Relaxed structures: GaAl6P4As3

One point defect at a time was put into GaAl6P4As3: Ga-on-P antisite (site 4 of 4); As vacancy (site 1 of 3); Al-on-As antisite (site 1 of 3). The perfect cell has 42 atoms. Its lattice was held, and the atoms relaxed.

A neutral Ga-on-P antisite (site 4 of 4) in GaAl6P4As3 (R3m), 42-atom cell, spin-polarized, relaxed in r2SCAN:
42
Lattice="0 -6.8094 0 5.8971 -3.4047 0 -1.9657 1.1349 22.4803" pbc="T T T"
As 3.931 -6.788 2.402
As 1.947 -3.415 2.402
As 0.018 -0.01 2.403
Al 3.931 -2.269 3.175
Al 1.966 -5.674 3.29
Al 0 -2.27 3.29
P 1.966 -5.674 5.651
P 0 -2.271 5.651
Ga 3.931 -2.27 5.729
Al 3.932 -4.637 6.444
Al 0.085 -4.492 6.444
Al 1.881 -1.086 6.443
As 0.008 -4.535 8.902
As 3.932 -4.549 8.902
As 1.959 -1.131 8.901
Al 3.932 -6.816 9.759
Al 1.971 -3.402 9.759
Al -0.005 0.003 9.759
P 3.931 -6.813 12.131
P 1.969 -3.403 12.131
P -0.003 0.002 12.131
Al 1.966 -5.674 12.88
Al 0 -2.27 12.88
Al 3.932 -2.27 12.89
P 1.966 -5.674 15.248
P 0 -2.27 15.248
P 3.932 -2.27 15.255
Ga 0.001 -4.539 16.011
Ga 3.931 -4.541 16.011
Ga 1.965 -1.134 16.008
P 0 -4.539 18.379
P 3.931 -4.54 18.379
P 1.965 -1.134 18.376
Al 3.93 -6.81 19.125
Al 1.966 -3.403 19.125
Al 0.001 0 19.125
As 3.926 -6.813 21.579
As 1.966 -3.399 21.579
As 0.005 -0.003 21.579
Al 1.966 -5.667 22.431
Al -0.007 -2.273 22.431
Al -1.959 1.131 22.431

A neutral Ga-on-P antisite (site 4 of 4) in GaAl6P4As3 (R3m), 42-atom cell, spin-polarized, relaxed in PBEsol:
42
Lattice="0 -6.8004 0 5.8893 -3.4002 0 -1.9631 1.1334 22.4467" pbc="T T T"
As 3.927 -6.78 2.398
As 1.946 -3.411 2.398
As 0.018 -0.011 2.399
Al 3.926 -2.267 3.188
Al 1.964 -5.667 3.289
Al 0.001 -2.267 3.289
P 1.963 -5.667 5.647
P 0 -2.267 5.647
Ga 3.927 -2.267 5.718
Al 3.926 -4.628 6.433
Al 0.082 -4.486 6.433
Al 1.88 -1.086 6.432
As 0.007 -4.529 8.889
As 3.926 -4.542 8.889
As 1.955 -1.129 8.888
Al 3.925 -6.807 9.751
Al 1.968 -3.396 9.751
Al -0.006 0.004 9.751
P 3.925 -6.804 12.12
P 1.966 -3.397 12.12
P -0.004 0.002 12.119
Al 1.962 -5.666 12.862
Al -0.001 -2.267 12.862
Al 3.926 -2.267 12.874
P 1.963 -5.666 15.227
P -0.001 -2.267 15.227
P 3.927 -2.267 15.235
Ga 0.001 -4.533 15.982
Ga 3.926 -4.535 15.982
Ga 1.962 -1.133 15.979
P 0.001 -4.533 18.345
P 3.926 -4.534 18.345
P 1.963 -1.133 18.341
Al 3.925 -6.802 19.088
Al 1.964 -3.399 19.088
Al 0.001 -0.001 19.088
As 3.921 -6.805 21.539
As 1.964 -3.394 21.539
As 0.007 -0.004 21.54
Al 1.964 -5.66 22.396
Al -0.006 -2.271 22.396
Al -1.955 1.129 22.397

A neutral As vacancy (site 1 of 3) in GaAl6P4As3 (R3m), 42-atom cell, spin-polarized, relaxed in r2SCAN:
41
Lattice="0 -6.8094 0 5.8971 -3.4047 0 -1.9657 1.1349 22.4803" pbc="T T T"
As -0.05 -6.748 2.295
As 1.887 -3.392 2.295
As 3.896 -6.789 2.393
Al 1.903 -5.638 3.217
Al 3.876 -2.261 3.208
Al -0.035 -2.226 3.208
P 1.939 -5.659 5.608
P 3.895 -2.264 5.603
P -0.023 -2.241 5.603
Al 1.942 -7.929 6.391
Al -0.03 -4.522 6.37
Al 3.906 -4.527 6.391
As -0.006 -4.536 8.849
As 1.965 -7.941 8.865
As 3.928 -4.54 8.865
Al -0.001 -6.806 9.736
Al 3.933 -6.81 9.746
Al 1.962 -3.405 9.736
P 0.018 -6.817 12.128
P 3.953 -6.822 12.14
P 1.981 -3.416 12.128
Al 1.987 -5.687 12.908
Al 0.025 -2.276 12.912
Al 3.949 -2.288 12.912
P 2 -5.694 15.296
P 0.05 -2.281 15.302
P 3.966 -2.308 15.302
Ga 2.029 -7.954 16.096
Ga 0.025 -4.554 16.059
Ga 3.971 -4.59 16.096
P 0.055 -4.571 18.435
P 2.057 -7.961 18.497
P 3.992 -4.61 18.497
Al 0.059 -6.836 19.199
Al 2.018 -3.443 19.199
Al 4.041 -6.873 19.35
As -0.027 -6.753 21.631
As 1.903 -3.41 21.631
Al 3.847 -8.789 22.279
Al -0.294 -2.341 22.279
Al 2.137 -5.774 22.425

A neutral As vacancy (site 1 of 3) in GaAl6P4As3 (R3m), 42-atom cell, spin-polarized, relaxed in PBEsol:
41
Lattice="0 -6.8004 0 5.8893 -3.4002 0 -1.9631 1.1334 22.4467" pbc="T T T"
As -0.054 -6.736 2.263
As 1.881 -3.385 2.263
As 3.888 -6.779 2.374
Al 1.893 -5.626 3.198
Al 3.868 -2.259 3.192
Al -0.036 -2.22 3.192
P 1.937 -5.652 5.59
P 3.887 -2.263 5.587
P -0.023 -2.235 5.587
Al -0.031 -4.516 6.349
Al 1.94 -7.917 6.376
Al 3.9 -4.522 6.376
As -0.005 -4.53 8.83
As 1.964 -7.93 8.85
As 3.924 -4.536 8.85
Al 0 -6.796 9.727
Al 3.93 -6.803 9.741
Al 1.959 -3.402 9.727
P 0.02 -6.808 12.117
P 3.95 -6.814 12.134
P 1.98 -3.414 12.117
Al 1.985 -5.68 12.9
Al 0.027 -2.272 12.904
Al 3.945 -2.288 12.904
P 1.998 -5.687 15.287
P 0.055 -2.277 15.292
P 3.962 -2.31 15.292
Ga 0.023 -4.547 16.042
Ga 2.032 -7.943 16.085
Ga 3.968 -4.589 16.085
P 0.054 -4.565 18.413
P 2.064 -7.951 18.481
P 3.992 -4.613 18.481
Al 0.065 -6.828 19.175
Al 2.019 -3.443 19.175
Al 4.04 -6.866 19.361
As -0.026 -6.729 21.606
As 1.888 -3.413 21.606
Al 3.826 -8.737 22.215
Al -0.336 -2.345 22.215
Al 2.168 -5.785 22.372

A neutral Al-on-As antisite (site 1 of 3) in GaAl6P4As3 (R3m), 42-atom cell, relaxed in r2SCAN:
42
Lattice="0 -6.8094 0 5.8971 -3.4047 0 -1.9657 1.1349 22.4803" pbc="T T T"
Al 3.917 -6.801 0.084
Al 1.981 -3.396 0.087
Al 0 -0.018 0.087
As 3.922 -6.804 2.513
As 1.981 -3.398 2.516
As 0.002 -0.016 2.516
Al 3.942 -9.075 3.363
Al 1.96 -5.671 3.361
Al 0.002 -2.281 3.363
P 3.936 -9.077 5.719
P 1.964 -5.673 5.717
P 0 -2.275 5.719
Al 0.002 -4.541 6.472
Al 3.932 -4.539 6.46
Al 1.966 -1.136 6.46
As 0.002 -4.541 8.904
As 3.931 -4.537 8.895
As 1.964 -1.136 8.895
Al 3.93 -6.809 9.736
Al 1.967 -3.404 9.748
Al 0 -0.002 9.748
P 3.93 -6.809 12.088
P 1.966 -3.404 12.104
P -0.001 0 12.104
Al 3.931 -9.073 12.843
Al 1.97 -5.677 12.844
Al -0.006 -2.273 12.843
P 3.93 -9.061 15.194
P 1.979 -5.682 15.195
P -0.017 -2.278 15.194
Ga 0.021 -4.552 15.946
Ga 3.93 -4.513 15.945
Ga 1.942 -1.147 15.945
P 0.021 -4.551 18.302
P 3.929 -4.511 18.3
P 1.94 -1.148 18.3
Al 3.927 -6.807 18.955
Al 1.964 -3.404 19.081
Al -0.002 0.001 19.081
Al 3.936 -6.812 21.424
As 0.002 -6.809 21.588
As 1.966 -3.406 21.588

A neutral Al-on-As antisite (site 1 of 3) in GaAl6P4As3 (R3m), 42-atom cell, relaxed in PBEsol:
42
Lattice="0 -6.8004 0 5.8893 -3.4002 0 -1.9631 1.1334 22.4467" pbc="T T T"
Al 3.922 -6.798 0.081
Al 1.967 -3.398 0.084
Al 0.001 -0.005 0.084
As 3.915 -6.794 2.509
As 1.978 -3.393 2.511
As 0.001 -0.016 2.511
Al 3.938 -9.062 3.363
Al 1.954 -5.662 3.362
Al 0.001 -2.28 3.363
P 3.931 -9.064 5.716
P 1.96 -5.665 5.714
P -0.001 -2.273 5.716
Al 0.002 -4.535 6.464
Al 3.926 -4.532 6.45
Al 1.962 -1.134 6.45
As 0.002 -4.535 8.895
As 3.926 -4.531 8.884
As 1.96 -1.135 8.884
Al 3.924 -6.799 9.726
Al 1.965 -3.399 9.742
Al 0 -0.002 9.742
P 3.925 -6.8 12.074
P 1.964 -3.4 12.095
P 0 -0.001 12.095
Al 3.926 -9.06 12.826
Al 1.968 -5.67 12.827
Al -0.006 -2.271 12.826
P 3.926 -9.046 15.175
P 1.98 -5.677 15.175
P -0.018 -2.277 15.175
Ga 0.024 -4.547 15.917
Ga 3.926 -4.505 15.916
Ga 1.938 -1.147 15.916
P 0.024 -4.547 18.268
P 3.925 -4.503 18.266
P 1.936 -1.148 18.266
Al 3.923 -6.799 18.9
Al 1.962 -3.399 19.053
Al -0.001 0 19.053
Al 3.929 -6.802 21.367
As 1.964 -3.401 21.554
As 0.001 0 21.554
